Relaxed structures: ZrSeTe

One point defect at a time was put into ZrSeTe: Zr vacancy; Se interstitial. The perfect cell has 27 atoms. Its lattice was held, and the atoms relaxed.

ZrSeTe (P3m1), relaxed in PBE+D3(BJ) (GPAW):
{"group": "P3m1", "cell": {"a": 3.791, "c": 6.326}, "sites": [["Se", "1c", "2/3", "1/3", 0.2611], ["Te", "1b", "1/3", "2/3", 0.7194], ["Zr", "1a", 0, 0, 0.0195]]}

ZrSeTe (P3m1), relaxed in LDA (SIESTA):
{"group": "P3m1", "cell": {"a": 3.766, "c": 6.26}, "sites": [["Se", "1c", "2/3", "1/3", 0.2622], ["Te", "1b", "1/3", "2/3", 0.718], ["Zr", "1a", 0, 0, 0.0198]]}

A neutral Zr vacancy in ZrSeTe (P3m1), 27-atom cell, relaxed in PBE+D3(BJ) (GPAW):
{"group": "R3m", "cell": {"a": 11.373, "c": 18.978}, "sites": [["Se", "9b", 0.219, 0.1095, 0.9176], ["Se", "9b", 0.2208, 0.1104, 0.2468], ["Se", "9b", 0.222, 0.444, 0.2459], ["Te", "9b", 0.1091, 0.2181, 0.0923], ["Te", "9b", 0.1093, 0.5547, 0.0947], ["Te", "9b", 0.1101, 0.2202, 0.7604], ["Zr", "3a", 0, 0, 0.3278], ["Zr", "3a", 0, 0, 0.6577], ["Zr", "18c", 0.006, 0.3367, 0.658]]}

A neutral Zr vacancy in ZrSeTe (P3m1), 27-atom cell, relaxed in LDA (SIESTA):
{"group": "R3m", "cell": {"a": 11.298, "c": 18.779}, "sites": [["Se", "9b", 0.2184, 0.1092, 0.9174], ["Se", "9b", 0.2206, 0.1103, 0.2465], ["Se", "9b", 0.2219, 0.4438, 0.2455], ["Te", "9b", 0.1085, 0.2169, 0.0924], ["Te", "9b", 0.109, 0.5545, 0.0952], ["Te", "9b", 0.1102, 0.2203, 0.7607], ["Zr", "3a", 0, 0, 0.328], ["Zr", "3a", 0, 0, 0.6575], ["Zr", "18c", 0.0056, 0.3366, 0.658]]}

A neutral Se interstitial in ZrSeTe (P3m1), 27-atom cell, relaxed in PBE+D3(BJ) (GPAW):
{"group": "R3m", "cell": {"a": 11.373, "c": 18.978}, "sites": [["Se", "3a", 0, 0, 0.1324], ["Se", "9b", 0.2152, 0.1076, 0.58], ["Se", "9b", 0.218, 0.109, 0.9144], ["Se", "9b", 0.219, 0.4379, 0.9148], ["Te", "9b", 0.0671, 0.5336, 0.7643], ["Te", "9b", 0.1091, 0.5546, 0.4296], ["Te", "9b", 0.1103, 0.2205, 0.4268], ["Zr", "3a", 0, 0, 0.3256], ["Zr", "3a", 0, 0, 0.6657], ["Zr", "3a", 0, 0, 0.9974], ["Zr", "18c", 0.006, 0.3391, 0.3265]]}

A neutral Se interstitial in ZrSeTe (P3m1), 27-atom cell, relaxed in LDA (SIESTA):
{"group": "R3m", "cell": {"a": 11.298, "c": 18.779}, "sites": [["Se", "3a", 0, 0, 0.1343], ["Se", "9b", 0.2143, 0.1072, 0.5797], ["Se", "9b", 0.2175, 0.1088, 0.9138], ["Se", "9b", 0.2187, 0.4375, 0.9148], ["Te", "9b", 0.066, 0.533, 0.7641], ["Te", "9b", 0.1088, 0.5544, 0.4302], ["Te", "9b", 0.1106, 0.2212, 0.4272], ["Zr", "3a", 0, 0, 0.326], ["Zr", "3a", 0, 0, 0.6661], ["Zr", "3a", 0, 0, 0.9979], ["Zr", "18c", 0.0002, 0.3273, 0.6594]]}
